Relaxed structures: Pd

In pure Pd, one Pd atom in 27 was replaced by Zr or Re. All runs used one cell of 27 atoms, in which the atoms and the lattice relaxed.

Zr substituting for Pd in Pd (Fm-3m), 1 in 27, relaxed in r2SCAN:
{"group": "Fm-3m", "cell": {"a": 11.764}, "sites": [["Pd", "24e", 0, 0, 0.3332], ["Pd", "32f", 0.1667, 0.1667, 0.3333], ["Pd", "48h", 0, 0.1662, 0.1662], ["Zr", "4a", 0, 0, 0]]}

Zr substituting for Pd in Pd (Fm-3m), 1 in 27, relaxed in PBEsol:
{"group": "Fm-3m", "cell": {"a": 11.668}, "sites": [["Pd", "24e", 0, 0, 0.3332], ["Pd", "32f", 0.1667, 0.1667, 0.3333], ["Pd", "48h", 0, 0.1664, 0.1664], ["Zr", "4a", 0, 0, 0]]}

Zr substituting for Pd in Pd (Fm-3m), 1 in 27, relaxed in r2SCAN+D3(BJ)-ATM:
{"group": "Fm-3m", "cell": {"a": 11.73}, "sites": [["Pd", "24e", 0, 0, 0.3333], ["Pd", "32f", 0.1667, 0.1667, 0.3333], ["Pd", "48h", 0, 0.1662, 0.1662], ["Zr", "4a", 0, 0, 0]]}

Zr substituting for Pd in Pd (Fm-3m), 1 in 27, relaxed in HSE06:
{"group": "Fm-3m", "cell": {"a": 11.762}, "sites": [["Pd", "24e", 0, 0, 0.3334], ["Pd", "32f", 0.1664, 0.1664, 0.3336], ["Pd", "48h", 0, 0.1658, 0.1658], ["Zr", "4a", 0, 0, 0]]}

Re substituting for Pd in Pd (Fm-3m), 1 in 27, relaxed in r2SCAN:
{"group": "Fm-3m", "cell": {"a": 11.709}, "sites": [["Pd", "24e", 0, 0, 0.3339], ["Pd", "32f", 0.1667, 0.1667, 0.3333], ["Pd", "48h", 0, 0.1637, 0.1637], ["Re", "4a", 0, 0, 0]]}

Re substituting for Pd in Pd (Fm-3m), 1 in 27, relaxed in PBEsol:
{"group": "Fm-3m", "cell": {"a": 11.617}, "sites": [["Pd", "24e", 0, 0, 0.3339], ["Pd", "32f", 0.1667, 0.1667, 0.3333], ["Pd", "48h", 0, 0.1641, 0.1641], ["Re", "4a", 0, 0, 0]]}

Re substituting for Pd in Pd (Fm-3m), 1 in 27, relaxed in r2SCAN+D3(BJ)-ATM:
{"group": "Fm-3m", "cell": {"a": 11.676}, "sites": [["Pd", "24e", 0, 0, 0.3339], ["Pd", "32f", 0.1667, 0.1667, 0.3333], ["Pd", "48h", 0, 0.1638, 0.1638], ["Re", "4a", 0, 0, 0]]}

Re substituting for Pd in Pd (Fm-3m), 1 in 27, relaxed in HSE06:
{"group": "Fm-3m", "cell": {"a": 11.704}, "sites": [["Pd", "24e", 0, 0, 0.3337], ["Pd", "32f", 0.1666, 0.1666, 0.3334], ["Pd", "48h", 0, 0.163, 0.163], ["Re", "4a", 0, 0, 0]]}
